Crystal record: YInNi2O6 (R3)

YInNi2O6 was modelled from BiInNi2O6 (R3; itself made from InSbNi2O6 by substitution) by replacing Bi by Y.

The geometry is from PBEsol (VASP, 520 eV cutoff) under symmetry constraints. Values from the machine-learned potential PET-OMat-S follow a separate relaxation.

Computing times, on virtual CPUs of a shared server
Method | k-points | One run
PBEsol (VASP) | 7×7×7 | 4.6 min on 8 CPUs
PET-OMat-S | n/a | under 1 s on 1 CPU
One run is the wall time to compute the 10-atom cell from scratch, at fixed geometry with those k-points, plus any analysis of its bands, orbitals and charges, which differs between methods.

PBEsol often misses the gap of magnetic compounds like this one. The spins were started parallel, and another order may lie lower.

The crystal is trigonal (R3). Its primitive cell in POSCAR format:
YInNi2O6
1.0
2.6349 1.5213 4.3009
-2.6349 1.5213 4.3009
0 -3.0425 4.3009
O Ni In Y
6 2 1 1
Direct
0.6638 0.8389 0.2301
0.2301 0.6638 0.8389
0.8389 0.2301 0.6638
0.3541 0.149 0.7328
0.7328 0.3541 0.149
0.149 0.7328 0.3541
0.0032 0.0032 0.0032
0.5035 0.5035 0.5035
0.7788 0.7788 0.7788
0.2693 0.2693 0.2693

Y has 6 O at 2.20 to 2.41 Å; In has 6 O at 2.14 to 2.29 Å; Ni has 6 O at 1.91 to 1.96 Å.

Method | Formation energy (eV/atom) | Spin moment per atom (μB) | Volume per atom (Å³) | Bulk modulus (GPa)
PBEsol | −1.720 | 0.09 | 10.34 | n/a
PET-OMat-S | n/a | n/a | 11.23 | 109

It has no band gap in PBEsol.

At 0 K, PET-OMat-S finds no imaginary vibration in a supercell of 80 atoms.